Relaxed structures: Sr2YAsO6

In Sr2YAsO6, one As atom in 4 was replaced by Si or Ge. All runs used one cell of 40 atoms, in which the atoms and the lattice relaxed.

Sr2YAsO6 (R-3), relaxed in r2SCAN+D3(BJ)-ATM:
{"group": "R-3", "cell": {"a": 5.684, "c": 13.77}, "sites": [["As", "3b", 0, 0, 0.5], ["O", "18f", 0.032, 0.5601, 0.2434], ["Sr", "6c", 0, 0, 0.2516], ["Y", "3a", 0, 0, 0]]}

Si substituting for As in Sr2YAsO6 (R-3), 1 in 4, spin-polarized, relaxed in r2SCAN:
{"group": "R-3", "cell": {"a": 11.35, "c": 13.822}, "sites": [["As", "9d", 0, 0.5, 0.5], ["O", "18f", 0.0102, 0.774, 0.7623], ["O", "18f", 0.0219, 0.2795, 0.7506], ["O", "18f", 0.0635, 0.1822, 0.9088], ["O", "18f", 0.0657, 0.9164, 0.4251], ["Si", "3b", 0, 0, 0.5], ["Sr", "6c", 0, 0, 0.2494], ["Sr", "18f", 0.0068, 0.5039, 0.2512], ["Y", "3a", 0, 0, 0], ["Y", "9e", 0, 0.5, 0]]}

Si substituting for As in Sr2YAsO6 (R-3), 1 in 4, spin-polarized, relaxed in PBEsol (doubtful):
{"group": "R-3", "cell": {"a": 11.318, "c": 13.759}, "sites": [["As", "9d", 0, 0.5, 0.5], ["O", "18f", 0.0094, 0.7755, 0.7621], ["O", "18f", 0.022, 0.2814, 0.7496], ["O", "18f", 0.0606, 0.1817, 0.9091], ["O", "18f", 0.0654, 0.9153, 0.4247], ["Si", "3b", 0, 0, 0.5], ["Sr", "6c", 0, 0, 0.2502], ["Sr", "18f", 0.0076, 0.5044, 0.2512], ["Y", "3a", 0, 0, 0], ["Y", "9e", 0, 0.5, 0]]}

Si substituting for As in Sr2YAsO6 (R-3), 1 in 4, spin-polarized, relaxed in r2SCAN+D3(BJ)-ATM:
{"group": "R-3", "cell": {"a": 11.324, "c": 13.789}, "sites": [["As", "9d", 0, 0.5, 0.5], ["O", "18f", 0.0102, 0.7741, 0.7622], ["O", "18f", 0.0217, 0.2794, 0.7507], ["O", "18f", 0.0636, 0.1822, 0.9089], ["O", "18f", 0.0656, 0.9163, 0.425], ["Si", "3b", 0, 0, 0.5], ["Sr", "6c", 0, 0, 0.2497], ["Sr", "18f", 0.0067, 0.5038, 0.2511], ["Y", "3a", 0, 0, 0], ["Y", "9e", 0, 0.5, 0]]}

Ge substituting for As in Sr2YAsO6 (R-3), 1 in 4, relaxed in r2SCAN:
{"group": "R-3", "cell": {"a": 11.425, "c": 13.849}, "sites": [["As", "9d", 0, 0.5, 0.5], ["Ge", "3b", 0, 0, 0.5], ["O", "18f", 0.0162, 0.2797, 0.7574], ["O", "18f", 0.0171, 0.7801, 0.7566], ["O", "18f", 0.0553, 0.901, 0.4216], ["O", "18f", 0.0702, 0.183, 0.91], ["Sr", "6c", 0, 0, 0.2551], ["Sr", "18f", 0.0028, 0.5009, 0.2505], ["Y", "3a", 0, 0, 0], ["Y", "9e", 0, 0.5, 0]]}

Ge substituting for As in Sr2YAsO6 (R-3), 1 in 4, relaxed in PBEsol:
{"group": "R-3", "cell": {"a": 11.398, "c": 13.778}, "sites": [["As", "9d", 0, 0.5, 0.5], ["Ge", "3b", 0, 0, 0.5], ["O", "18f", 0.0154, 0.2819, 0.7572], ["O", "18f", 0.0169, 0.7825, 0.7557], ["O", "18f", 0.0526, 0.8981, 0.421], ["O", "18f", 0.0678, 0.1827, 0.9107], ["Sr", "6c", 0, 0, 0.2563], ["Sr", "18f", 0.0027, 0.5007, 0.2509], ["Y", "3a", 0, 0, 0], ["Y", "9e", 0, 0.5, 0]]}

Ge substituting for As in Sr2YAsO6 (R-3), 1 in 4, relaxed in r2SCAN+D3(BJ)-ATM:
{"group": "R-3", "cell": {"a": 11.399, "c": 13.818}, "sites": [["As", "9d", 0, 0.5, 0.5], ["Ge", "3b", 0, 0, 0.5], ["O", "18f", 0.0161, 0.2796, 0.7575], ["O", "18f", 0.0171, 0.78, 0.7565], ["O", "18f", 0.0553, 0.901, 0.4216], ["O", "18f", 0.0703, 0.1829, 0.91], ["Sr", "6c", 0, 0, 0.2552], ["Sr", "18f", 0.0029, 0.5009, 0.2504], ["Y", "3a", 0, 0, 0], ["Y", "9e", 0, 0.5, 0]]}
